Relaxed structures: GeSb2SeTe3

In GeSb2SeTe3, every Sb atom was replaced by Sc or Bi. Each began in the structure of GeSb2SeTe3, and the atoms and the lattice relaxed within its symmetry.

GeSb2SeTe3 (Imm2), unstable to distortion according to a learned potential, relaxed in PBEsol (our DFT code):
{"group": "Imm2", "cell": {"a": 5.884, "b": 6.009, "c": 11.903}, "sites": [["Ge", "2a", 0, 0, 0.0286], ["Sb", "2a", 0, 0, 0.5136], ["Sb", "2b", 0, 0.5, 0.7461], ["Se", "2a", 0, 0, 0.2361], ["Te", "2a", 0, 0, 0.7503], ["Te", "2b", 0, 0.5, 0.4799], ["Te", "2b", 0, 0.5, 0.9955]]}

GeSb2SeTe3 (Imm2), unstable to distortion according to a learned potential, relaxed in r2SCAN+SOC (our DFT code):
{"group": "Imm2", "cell": {"a": 5.943, "b": 6.09, "c": 12.39}, "sites": [["Ge", "2a", 0, 0, 0.033], ["Sb", "2a", 0, 0, 0.5198], ["Sb", "2b", 0, 0.5, 0.7476], ["Se", "2a", 0, 0, 0.2292], ["Te", "2a", 0, 0, 0.7448], ["Te", "2b", 0, 0.5, 0.4884], ["Te", "2b", 0, 0.5, 0.9872]]}

GeSb2SeTe3 (Imm2), unstable to distortion according to a learned potential, relaxed in AM05 (SIESTA):
{"group": "Imm2", "cell": {"a": 5.929, "b": 6.046, "c": 11.983}, "sites": [["Ge", "2a", 0, 0, 0.0285], ["Sb", "2a", 0, 0, 0.5153], ["Sb", "2b", 0, 0.5, 0.747], ["Se", "2a", 0, 0, 0.236], ["Te", "2a", 0, 0, 0.7512], ["Te", "2b", 0, 0.5, 0.4772], ["Te", "2b", 0, 0.5, 0.9947]]}

GeSc2SeTe3 (Imm2), relaxed in PBEsol (our DFT code):
{"group": "Imm2", "cell": {"a": 5.708, "b": 5.796, "c": 11.235}, "sites": [["Ge", "2a", 0, 0, 0.0223], ["Sc", "2a", 0, 0, 0.4896], ["Sc", "2b", 0, 0.5, 0.7466], ["Se", "2a", 0, 0, 0.2541], ["Te", "2a", 0, 0, 0.7447], ["Te", "2b", 0, 0.5, 0.0029], ["Te", "2b", 0, 0.5, 0.4898]]}

GeSc2SeTe3 (Imm2), relaxed in AM05 (SIESTA):
{"group": "Imm2", "cell": {"a": 5.728, "b": 5.822, "c": 11.265}, "sites": [["Ge", "2a", 0, 0, 0.0226], ["Sc", "2a", 0, 0, 0.4896], ["Sc", "2b", 0, 0.5, 0.7465], ["Se", "2a", 0, 0, 0.2552], ["Te", "2a", 0, 0, 0.7437], ["Te", "2b", 0, 0.5, 0.003], ["Te", "2b", 0, 0.5, 0.4894]]}

GeBi2SeTe3 (Imm2), unstable to distortion according to a learned potential, relaxed in PBEsol (our DFT code):
{"group": "Imm2", "cell": {"a": 6.0, "b": 6.125, "c": 12.067}, "sites": [["Bi", "2a", 0, 0, 0.5135], ["Bi", "2b", 0, 0.5, 0.7451], ["Ge", "2a", 0, 0, 0.0272], ["Se", "2a", 0, 0, 0.2319], ["Te", "2a", 0, 0, 0.7543], ["Te", "2b", 0, 0.5, 0.4794], ["Te", "2b", 0, 0.5, 0.9986]]}

GeBi2SeTe3 (Imm2), unstable to distortion according to a learned potential, relaxed in r2SCAN+SOC (our DFT code):
{"group": "Imm2", "cell": {"a": 6.06, "b": 6.22, "c": 12.666}, "sites": [["Bi", "2a", 0, 0, 0.5232], ["Bi", "2b", 0, 0.5, 0.7465], ["Ge", "2a", 0, 0, 0.0313], ["Se", "2a", 0, 0, 0.222], ["Te", "2a", 0, 0, 0.7507], ["Te", "2b", 0, 0.5, 0.4882], ["Te", "2b", 0, 0.5, 0.9881]]}

GeBi2SeTe3 (Imm2), unstable to distortion according to a learned potential, relaxed in AM05 (SIESTA):
{"group": "Imm2", "cell": {"a": 6.043, "b": 6.161, "c": 12.177}, "sites": [["Bi", "2a", 0, 0, 0.5161], ["Bi", "2b", 0, 0.5, 0.7457], ["Ge", "2a", 0, 0, 0.0271], ["Se", "2a", 0, 0, 0.2313], ["Te", "2a", 0, 0, 0.7554], ["Te", "2b", 0, 0.5, 0.4777], ["Te", "2b", 0, 0.5, 0.9967]]}
